Relaxed structures: HfWO4

Superlattices of HfWO4 and HfNbO4 were built with (010) interfaces. Each has n planes of W and then n of Nb, and n was varied. Indices refer to the conventional cell of the ordered crystal (P21). Each stands free: its atoms and lattice relaxed, so the two kinds of layer share one in-plane lattice. The two pure crystals are given unstrained, in the same structure.

Hf2NbWO8 (P1), 1 + 1 superlattice, relaxed in PBE (VASP):
12
Lattice="0.0067 -0.0175 -5.0663 1.0652 -4.9601 -0.0184 -5.3577 -0.0167 0.0065" pbc="T T T"
Hf 0.523 -3.604 -4.851
O -1.13 -4.749 -4.186
O -3.465 -2.157 -3.816
O -0.77 -2.202 -3.799
O -3.772 -4.638 -3.437
Nb -2.136 -3.561 -2.812
Hf -4.799 -1.392 -2.295
O -3.165 -0.286 -1.611
O -0.827 -2.805 -1.289
O -3.496 -2.784 -1.238
O -0.54 -0.353 -0.894
W -2.137 -1.433 -0.241

Hf2NbWO8 (P1), 2 + 2 superlattice, relaxed in PBE (VASP):
24
Lattice="1.0654 -4.9646 -0.0197 -5.3516 -0.0155 0.0034 0.0072 -0.039 -10.1319" pbc="T T T"
Hf 0.52 -3.65 -9.92
O -1.113 -4.802 -9.247
O -3.463 -2.196 -8.889
O -0.771 -2.241 -8.873
O -3.761 -4.679 -8.512
Nb -2.134 -3.596 -7.925
Hf -4.798 -1.426 -7.361
O -3.14 -0.314 -6.702
O -0.846 -2.805 -6.382
O -3.502 -2.8 -6.312
O -0.5 -0.36 -5.935
Nb -2.149 -1.409 -5.281
Hf 0.518 -3.597 -4.85
O -1.145 -4.704 -4.17
O -3.464 -2.154 -3.8
O -0.775 -2.199 -3.765
O -3.753 -4.62 -3.434
W -2.146 -3.542 -2.778
Hf -4.791 -1.387 -2.293
O -3.148 -0.267 -1.63
O -3.494 -2.815 -1.265
O -0.821 -2.838 -1.273
O -0.536 -0.363 -0.904
W -2.134 -1.466 -0.277

HfNbO4 (P21), relaxed in PBE (VASP):
{"group": "P2_1", "cell": {"a": 5.094, "b": 5.118, "c": 5.33, "beta": 101.52}, "sites": [["Hf", "2a", 0.2793, 0.0444, 0.9554], ["Nb", "2a", 0.2796, 0.4501, 0.4568], ["O", "2a", 0.0566, 0.1727, 0.5942], ["O", "2a", 0.0733, 0.333, 0.1041], ["O", "2a", 0.4348, 0.7444, 0.7327], ["O", "2a", 0.4457, 0.7554, 0.2318]]}
